Relaxed structures: K3Bi

In K3Bi, every K atom was replaced by Li or Na. Each began in the structure of K3Bi, and the atoms and the lattice relaxed within its symmetry.

K3Bi (Fm-3m), relaxed in optB88-vdW (Quantum ESPRESSO):
{"group": "Fm-3m", "cell": {"a": 8.545}, "sites": [["Bi", "4a", 0, 0, 0], ["K", "4b", 0, 0, 0.5], ["K", "8c", 0.25, 0.25, 0.25]]}

Na3Bi (Fm-3m), relaxed in optB88-vdW (Quantum ESPRESSO):
{"group": "Fm-3m", "cell": {"a": 7.61}, "sites": [["Bi", "4a", 0, 0, 0], ["Na", "4b", 0, 0, 0.5], ["Na", "8c", 0.25, 0.25, 0.25]]}

Na3Bi (Fm-3m), relaxed in PBEsol (SIESTA):
{"group": "Fm-3m", "cell": {"a": 7.617}, "sites": [["Bi", "4a", 0, 0, 0], ["Na", "4b", 0, 0, 0.5], ["Na", "8c", 0.25, 0.25, 0.25]]}
